Monoclinic ZrTiSb2 from first principles

The starting structure is a calculated one from the Open Quantum Materials Database.

Structure relaxed by r2SCAN in our DFT code. Also run on that structure: the hybrid HSE06 (our DFT code). Relaxed separately: PBEsol (our DFT code) and the machine-learned potential PET-OMat-S.

Computing times, on virtual CPUs of a shared AMD EPYC server
Method | k-points | One run
r2SCAN (our DFT code) | 7×7×7 | 2.5 min on 1 CPU
r2SCAN (VASP) | 7×7×7 | not given
PBEsol (our DFT code) | 7×7×7 | 89 s on 1 CPU
MS-PBEl (VASP) | 7×7×7 | not given
r2SCAN+SOC (our DFT code) | 7×7×7 | 3.1 min on 4 CPUs
HSE06 (our DFT code) | 7×7×7 | 2.1 min on 8 CPUs
N12-SX (VASP) | 6×6×6 | not given
PET-OMat-S | n/a | under 1 s on 1 CPU
One run is the wall time to compute the 8-atom cell from scratch, at fixed geometry with those k-points, plus any analysis of its bands, orbitals and charges, which differs between methods. N12-SX (VASP) takes its exact exchange from every second k-point along each axis.

HSE06 tends to make a metal's bands too wide and its moments too large, so a GGA is often nearer to measurement. The density of states is a broadened average over interpolated bands, and can be 20% or more from the value at the Fermi level itself.

{"space_group": "P21 (No. 4)", "abc_angstrom": [5.542, 5.553, 5.545], "angles": [90, 90.34, 90], "sites": [["Ti", "2a", 0.6419, 0.2834, 0.3905], ["Zr", "2a", 0.1438, 0.4999, 0.1077], ["Sb", "2a", 0.164, 0.2984, 0.5898], ["Sb", "2a", 0.3464, 0.9847, 0.0976]]}

Formation energy (eV/atom): r2SCAN gives −0.650, PBEsol gives −0.663, PET-OMat-S gives −0.582
Volume per atom (Å³): r2SCAN gives 21.33, PBEsol gives 20.67, PET-OMat-S gives 21.48
Bulk modulus (GPa): PBEsol gives 114, PET-OMat-S gives 103
Density of states at E_F (states/eV per atom): r2SCAN gives 0.47, HSE06 gives 0.37, PBEsol gives 0.49
Shear modulus (GPa): PBEsol gives 63, PET-OMat-S gives 51
Debye temperature from elasticity (K): PBEsol gives 347, PET-OMat-S gives 314
Highest phonon at Γ (cm⁻¹): PBEsol gives 237, PET-OMat-S gives 224

It has no band gap in r2SCAN, and the states at the Fermi level are mainly Ti d and Zr d. It has none in HSE06 or N12-SX either.

At 0 K, PBEsol finds no imaginary vibration at the zone centre.